Relaxed structures: V3B2

In V3B2, one V atom in 18 (12-fold site) was replaced by Cd, Sn or Sb. All runs used one cell of 30 atoms, in which the atoms and the lattice relaxed.

Cd substituting for V (12-fold site) in V3B2 (P4/mbm), 1 in 18, relaxed in r2SCAN:
{"group": "P4/m", "cell": {"a": 5.736, "c": 9.082}, "sites": [["B", "4j", 0.1152, 0.4027, 0], ["B", "8l", 0.1111, 0.3888, 0.3343], ["Cd", "1a", 0, 0, 0], ["V", "1c", 0.5, 0.5, 0], ["V", "2g", 0, 0, 0.3348], ["V", "2h", 0.5, 0.5, 0.3347], ["V", "4k", 0.1777, 0.6786, 0.5], ["V", "8l", 0.182, 0.6709, 0.1708]]}

Cd substituting for V (12-fold site) in V3B2 (P4/mbm), 1 in 18, relaxed in PBEsol:
{"group": "P4/m", "cell": {"a": 5.711, "c": 9.018}, "sites": [["B", "4j", 0.1155, 0.4018, 0], ["B", "8l", 0.1114, 0.3882, 0.3343], ["Cd", "1a", 0, 0, 0], ["V", "1c", 0.5, 0.5, 0], ["V", "2g", 0, 0, 0.3347], ["V", "2h", 0.5, 0.5, 0.335], ["V", "4k", 0.1776, 0.6787, 0.5], ["V", "8l", 0.182, 0.6707, 0.1708]]}

Cd substituting for V (12-fold site) in V3B2 (P4/mbm), 1 in 18, relaxed in r2SCAN+SOC:
{"group": "P4/m", "cell": {"a": 5.736, "c": 9.082}, "sites": [["B", "4j", 0.1152, 0.4026, 0], ["B", "8l", 0.1111, 0.3888, 0.3343], ["Cd", "1a", 0, 0, 0], ["V", "1c", 0.5, 0.5, 0], ["V", "2g", 0, 0, 0.3348], ["V", "2h", 0.5, 0.5, 0.3347], ["V", "4k", 0.1776, 0.6785, 0.5], ["V", "8l", 0.182, 0.6709, 0.1708]]}

Cd substituting for V (12-fold site) in V3B2 (P4/mbm), 1 in 18, relaxed in HSE06:
{"group": "P4/m", "cell": {"a": 5.703, "c": 9.038}, "sites": [["B", "4j", 0.1155, 0.4022, 0], ["B", "8l", 0.1116, 0.3886, 0.3343], ["Cd", "1a", 0, 0, 0], ["V", "1c", 0.5, 0.5, 0], ["V", "2g", 0, 0, 0.3349], ["V", "2h", 0.5, 0.5, 0.3341], ["V", "4k", 0.1774, 0.6782, 0.5], ["V", "8l", 0.1818, 0.6705, 0.1705]]}

Sn substituting for V (12-fold site) in V3B2 (P4/mbm), 1 in 18, relaxed in r2SCAN:
{"group": "P4/m", "cell": {"a": 5.739, "c": 9.105}, "sites": [["B", "4j", 0.1164, 0.4052, 0], ["B", "8l", 0.111, 0.3887, 0.3353], ["Sn", "1a", 0, 0, 0], ["V", "1c", 0.5, 0.5, 0], ["V", "2g", 0, 0, 0.3334], ["V", "2h", 0.5, 0.5, 0.3352], ["V", "4k", 0.1773, 0.6784, 0.5], ["V", "8l", 0.1821, 0.6696, 0.1726]]}

Sn substituting for V (12-fold site) in V3B2 (P4/mbm), 1 in 18, relaxed in PBEsol:
{"group": "P4/m", "cell": {"a": 5.715, "c": 9.04}, "sites": [["B", "4j", 0.1169, 0.4047, 0], ["B", "8l", 0.1113, 0.3881, 0.3352], ["Sn", "1a", 0, 0, 0], ["V", "1c", 0.5, 0.5, 0], ["V", "2g", 0, 0, 0.3338], ["V", "2h", 0.5, 0.5, 0.3355], ["V", "4k", 0.1773, 0.6784, 0.5], ["V", "8l", 0.182, 0.6695, 0.1725]]}

Sn substituting for V (12-fold site) in V3B2 (P4/mbm), 1 in 18, relaxed in r2SCAN+SOC:
{"group": "P4/m", "cell": {"a": 5.739, "c": 9.105}, "sites": [["B", "4j", 0.1164, 0.4052, 0], ["B", "8l", 0.111, 0.3887, 0.3353], ["Sn", "1a", 0, 0, 0], ["V", "1c", 0.5, 0.5, 0], ["V", "2g", 0, 0, 0.3335], ["V", "2h", 0.5, 0.5, 0.3352], ["V", "4k", 0.1773, 0.6784, 0.5], ["V", "8l", 0.1821, 0.6696, 0.1725]]}

Sn substituting for V (12-fold site) in V3B2 (P4/mbm), 1 in 18, relaxed in HSE06:
{"group": "P4/m", "cell": {"a": 5.703, "c": 9.068}, "sites": [["B", "4j", 0.1166, 0.405, 0], ["B", "8l", 0.1114, 0.3887, 0.3354], ["Sn", "1a", 0, 0, 0], ["V", "1c", 0.5, 0.5, 0], ["V", "2g", 0, 0, 0.3328], ["V", "2h", 0.5, 0.5, 0.3346], ["V", "4k", 0.1771, 0.6782, 0.5], ["V", "8l", 0.1821, 0.6692, 0.1725]]}

Sb substituting for V (12-fold site) in V3B2 (P4/mbm), 1 in 18, relaxed in r2SCAN:
{"group": "P4/m", "cell": {"a": 5.736, "c": 9.106}, "sites": [["B", "4j", 0.1176, 0.4069, 0], ["B", "8l", 0.1111, 0.3889, 0.3355], ["Sb", "1a", 0, 0, 0], ["V", "1c", 0.5, 0.5, 0], ["V", "2g", 0, 0, 0.3333], ["V", "2h", 0.5, 0.5, 0.335], ["V", "4k", 0.1772, 0.6785, 0.5], ["V", "8l", 0.1818, 0.6703, 0.1726]]}

Sb substituting for V (12-fold site) in V3B2 (P4/mbm), 1 in 18, relaxed in PBEsol:
{"group": "P4/m", "cell": {"a": 5.712, "c": 9.042}, "sites": [["B", "4j", 0.1181, 0.4064, 0], ["B", "8l", 0.1115, 0.3882, 0.3354], ["Sb", "1a", 0, 0, 0], ["V", "1c", 0.5, 0.5, 0], ["V", "2g", 0, 0, 0.3339], ["V", "2h", 0.5, 0.5, 0.3352], ["V", "4k", 0.1772, 0.6783, 0.5], ["V", "8l", 0.1816, 0.6703, 0.1726]]}

Sb substituting for V (12-fold site) in V3B2 (P4/mbm), 1 in 18, relaxed in r2SCAN+SOC:
{"group": "P4/m", "cell": {"a": 5.737, "c": 9.105}, "sites": [["B", "4j", 0.1176, 0.407, 0], ["B", "8l", 0.1111, 0.3889, 0.3355], ["Sb", "1a", 0, 0, 0], ["V", "1c", 0.5, 0.5, 0], ["V", "2g", 0, 0, 0.3333], ["V", "2h", 0.5, 0.5, 0.335], ["V", "4k", 0.1772, 0.6785, 0.5], ["V", "8l", 0.1818, 0.6704, 0.1725]]}

Sb substituting for V (12-fold site) in V3B2 (P4/mbm), 1 in 18, relaxed in HSE06:
{"group": "P4/m", "cell": {"a": 5.701, "c": 9.065}, "sites": [["B", "4j", 0.1177, 0.4067, 0], ["B", "8l", 0.1116, 0.3889, 0.3356], ["Sb", "1a", 0, 0, 0], ["V", "1c", 0.5, 0.5, 0], ["V", "2g", 0, 0, 0.3324], ["V", "2h", 0.5, 0.5, 0.3344], ["V", "4k", 0.1769, 0.6783, 0.5], ["V", "8l", 0.1816, 0.67, 0.1722]]}
